La3CuZrS7 (P63)

This crystal was derived from La3CuSnS7 (P63) by replacing Sn by Pb, then replacing Pb by Zr.

The DFT code relaxed the cell in PBEsol, with the DFT code's soft PAW datasets, plane waves to 420 eV, Gaussian smearing of 0.02 eV. A copy was also relaxed with the hybrid HSE06, the machine-learned potential PET-OMat-S and r2SCAN.

Computing times, on virtual CPUs of a shared Intel Xeon server
Method | k-points | One run
PBEsol | 3×3×4 | 2.6 min on 2 CPUs
r2SCAN | 3×3×4 | 2.3 min on 2 CPUs
HSE06 | 2×2×3 | 4.6 min on 2 CPUs
PET-OMat-S | n/a | under 1 s on 1 CPU
One run is the wall time to compute the 24-atom cell from scratch, at fixed geometry with those k-points, plus any analysis of its bands, orbitals and charges, which differs between methods. Semilocal runs correct the energies, forces and stresses of HSE06 for a coarse k-mesh, and a single run's time leaves them out.

The formation energy's elemental references include the S8 molecule. The HSE06 k-mesh is coarse, which can put its gap about 0.05 eV off.

data_La3CuZrS7
_symmetry_space_group_name_H-M 'P63'
_symmetry_Int_Tables_number 173
_cell_length_a 9.979
_cell_length_b 9.979
_cell_length_c 6.373
_cell_angle_alpha 90
_cell_angle_beta 90
_cell_angle_gamma 120
loop_
_atom_site_label
_atom_site_fract_x
_atom_site_fract_y
_atom_site_fract_z
S1 0.6667 0.3333 0.2989
S2 0.0879 0.5663 0.2499
S3 0.2555 0.1501 0.0459
Cu1 0 0 0.0742
Zr1 0.3333 0.6667 0.4199
La1 0.3618 0.2157 0.4816

Zr has 4 S at 2.39 to 2.42 Å.

At 0 K, r2SCAN finds no imaginary vibration at the zone centre.

Property | PBEsol | HSE06 | PET-OMat-S | r2SCAN
Band gap (eV) | 1.80 | 2.83 | n/a | 2.12
Formation energy (eV/atom) | −1.824 | −2.007 | −1.796 | −2.085
Volume per atom (Å³) | 22.90 | 23.97 | 24.14 | 24.12
Mean static permittivity | n/a | n/a | n/a | 15.3
Bulk modulus (GPa) | n/a | n/a | 52 | 56
Harmonic-mean electron mass (m_e) | 0.758 | 0.681 | n/a | 0.760
Harmonic-mean hole mass (m_e) | 1.16 | 1.18 | n/a | 1.59
Mean electronic permittivity | n/a | n/a | n/a | 6.70

In PBEsol the gap is indirect; the valence edge is mainly S p and Cu d; the conduction edge is mainly Zr d and La d.